Crystal record: Mg3Pb3S4Se2 (Cm)

Mg3Pb3S4Se2 was modelled from Mg3Cd3S4Se2 (Cm; itself made from CdS by substitution) by replacing Cd by Pb.

VASP relaxed the cell in PBEsol, with PBE PAW potentials (Mg, S, Se, Pb_d), a 450 eV cutoff, Gaussian smearing of 0.02 eV. That geometry also served for the hybrid PBE0@PBE (GPAW). A copy was also relaxed with the machine-learned potential SevenNet-l3i5.

Computing times, on virtual CPUs of a shared server
Method | k-points | One run
PBEsol (VASP) | 8×8×3 | not given
GLLB-SC (GPAW) | 8×8×3 | 4.6 min on 4 CPUs
PBE0@PBE (GPAW) | 4×4×2 | 8.9 min on 4 CPUs
SevenNet-l3i5 | n/a | 1.1 s on 1 CPU
One run is the wall time to compute the 12-atom cell from scratch, at fixed geometry with those k-points, plus any analysis of its bands, orbitals and charges, which differs between methods.

The PBE0@PBE k-mesh misses a band edge, which was reached by a step of 0.09 eV along the PBEsol bands. Spin-orbit coupling is left out of the properties listed below, though the crystal holds Pb. The formation energy's elemental references include the S8 molecule.

The crystal is monoclinic (Cm). Its primitive cell in fractional coordinates:
a, b, c = 6.905, 6.905, 11.452 Å; α, β, γ = 113.46°, 113.46°, 33.12°
Mg 0.6746 0.6746 0.3545
Mg 0.326 0.326 0.6645
Mg 0.6661 0.6661 0.8238
S 0.0334 0.0334 0.2698
S 0.3193 0.3193 0.4197
S 0.6831 0.6831 0.5909
S 0.3043 0.3043 0.8829
Se 0.9957 0.9957 0.7495
Se 0.6671 0.6671 0.074
Pb 0.9854 0.9854 0.9961
Pb 0.3415 0.3415 0.1742
Pb 0.0036 0.0036 0.5001

Method | Band gap (eV) | Formation energy (eV/atom) | Volume per atom (Å³) | Bulk modulus (GPa)
PBEsol | 0.87 | −0.911 | 22.61 | n/a
PBE0@PBE | 1.99 | n/a | n/a | n/a
SevenNet-l3i5 | n/a | −0.891 | 23.67 | 48

In PBEsol the gap is indirect; the valence edge is mainly S p, Se p and Pb s; the conduction edge is mainly Pb p and S p.

At 0 K, SevenNet-l3i5 finds no imaginary vibration in a supercell of 48 atoms.